Relaxed structures: HfWC

One point defect at a time was put into HfWC: C vacancy (site 2 of 2); W-on-Hf antisite; W interstitial. The perfect cell has 27 atoms. Its lattice was held, and the atoms relaxed.

A neutral C vacancy (site 2 of 2) in HfWC (P31m), 27-atom cell, relaxed in r2SCAN:
{"group": "R3m", "cell": {"a": 9.359, "c": 14.895}, "sites": [["C", "3a", 0, 0, 0.3417], ["C", "3a", 0, 0, 0.6753], ["C", "18c", 0.0017, 0.3343, 0.8269], ["Hf", "9b", 0.2197, 0.4395, 0.5866], ["Hf", "9b", 0.2209, 0.4417, 0.9194], ["Hf", "9b", 0.2218, 0.4435, 0.2517], ["W", "9b", 0.1049, 0.5524, 0.7481], ["W", "9b", 0.1068, 0.5534, 0.4159], ["W", "9b", 0.1077, 0.5538, 0.0829]]}

A neutral C vacancy (site 2 of 2) in HfWC (P31m), 27-atom cell, relaxed in PBEsol:
{"group": "R3m", "cell": {"a": 9.296, "c": 14.85}, "sites": [["C", "3a", 0, 0, 0.3416], ["C", "3a", 0, 0, 0.675], ["C", "18c", 0.0016, 0.3343, 0.8269], ["Hf", "9b", 0.2198, 0.4396, 0.5863], ["Hf", "9b", 0.2208, 0.4416, 0.9193], ["Hf", "9b", 0.2216, 0.4433, 0.2513], ["W", "9b", 0.1075, 0.5538, 0.4162], ["W", "9b", 0.1077, 0.5538, 0.7487], ["W", "9b", 0.1081, 0.554, 0.0831]]}

A neutral W-on-Hf antisite in HfWC (P31m), 27-atom cell, relaxed in r2SCAN:
27
Lattice="5.4034 0 4.965 -2.7017 4.6795 4.965 -2.7017 -4.6795 4.965" pbc="T T T"
W -0.898 -1.596 3.717
W 1.832 -0.021 3.717
W -0.925 1.602 3.736
C 0.006 -0.011 4.846
Hf -1.812 -3.105 6.175
Hf 0.905 -1.568 6.196
Hf -1.826 -0.015 6.159
Hf 3.595 0.017 6.175
Hf 0.926 1.573 6.159
Hf -1.789 3.098 6.167
C -0.006 -3.123 7.547
C -2.756 -1.563 7.518
C 2.708 -1.557 7.547
C -2.685 1.547 7.526
C 2.731 1.605 7.518
C 0.003 3.098 7.526
W -0.934 -1.591 8.694
W -3.612 0.008 8.666
W 1.845 0.014 8.694
W -0.888 1.537 8.697
W 1.8 3.132 8.666
W 1.737 -3.009 8.764
C 0.04 -0.069 9.844
W 0.909 -1.575 11.179
Hf -1.803 -0.007 11.159
Hf 0.908 1.558 11.159
C -0.012 0.021 14.779

A neutral W-on-Hf antisite in HfWC (P31m), 27-atom cell, relaxed in PBEsol:
27
Lattice="5.3673 0 4.95 -2.6836 4.6482 4.95 -2.6836 -4.6482 4.95" pbc="T T T"
W -0.889 -1.58 3.701
W 1.813 -0.02 3.701
W -0.914 1.583 3.715
C 0.005 -0.009 4.833
Hf -1.813 -0.013 6.144
Hf 0.918 1.563 6.144
Hf -1.8 -3.085 6.161
Hf 0.899 -1.558 6.179
Hf 3.571 0.016 6.161
Hf -1.778 3.079 6.152
C -0.005 -3.102 7.524
C -2.733 -1.55 7.493
C 2.689 -1.546 7.524
C -2.666 1.537 7.505
C 2.709 1.592 7.493
C 0.002 3.077 7.505
W -3.591 0.007 8.635
W 1.79 3.113 8.635
W 1.73 -2.996 8.734
W -0.927 -1.577 8.665
W 1.829 0.014 8.665
W -0.879 1.523 8.667
C 0.038 -0.066 9.817
W 0.901 -1.561 11.149
Hf -1.789 -0.008 11.13
Hf 0.901 1.546 11.13
C -0.011 0.02 14.739

A neutral W interstitial in HfWC (P31m), 27-atom cell, relaxed in r2SCAN:
28
Lattice="5.4034 0 4.965 -2.7017 4.6795 4.965 -2.7017 -4.6795 4.965" pbc="T T T"
W -0.293 -1.335 3.159
W 1.902 -0.025 3.727
W -0.96 1.543 3.746
W -2.108 -1.22 4.629
C -0.067 -0.018 4.858
Hf -1.66 3.05 5.951
Hf 0.89 -1.645 6.075
Hf 3.547 -0.059 6.134
Hf 0.992 1.58 6.092
Hf -1.879 -3.306 6.369
Hf -1.427 0.001 6.691
C -2.626 1.509 7.447
C -0.001 -3.133 7.516
C 2.72 -1.606 7.499
C 2.731 1.565 7.469
C 0.057 3.117 7.466
C -2.702 -1.581 7.683
W 1.521 0.06 8.435
W 1.772 -3.166 8.644
W 1.82 3.103 8.613
W -3.575 0.061 8.688
W -0.847 1.625 8.695
W -0.919 -1.683 8.794
C -0.008 -0.009 9.822
Hf 0.987 -1.535 11.138
Hf -1.777 0.002 11.123
Hf 1.012 1.545 11.086
C -0.018 -0.022 14.705

A neutral W interstitial in HfWC (P31m), 27-atom cell, relaxed in PBEsol:
28
Lattice="5.3673 0 4.95 -2.6836 4.6482 4.95 -2.6836 -4.6482 4.95" pbc="T T T"
W -0.34 -1.315 3.143
W 1.886 -0.021 3.71
W -0.956 1.53 3.733
W -2.119 -1.233 4.664
C -0.058 -0.027 4.839
Hf -1.651 3.016 5.942
Hf 0.896 -1.64 6.06
Hf 3.517 -0.054 6.089
Hf 0.984 1.575 6.07
Hf -1.872 -3.3 6.364
Hf -1.401 0.009 6.679
C -2.605 1.508 7.429
C 2.715 1.546 7.439
C 0.053 3.101 7.44
C 0.005 -3.11 7.493
C 2.73 -1.581 7.483
C -2.677 -1.57 7.647
W 1.522 0.063 8.405
W 1.777 -3.154 8.601
W 1.813 3.084 8.574
W -3.553 0.064 8.658
W -0.843 1.626 8.669
W -0.908 -1.672 8.766
C -0.014 -0.005 9.786
Hf 0.966 -1.516 11.121
Hf -1.771 0.005 11.086
Hf 1.007 1.528 11.053
C -0.013 -0.032 14.67
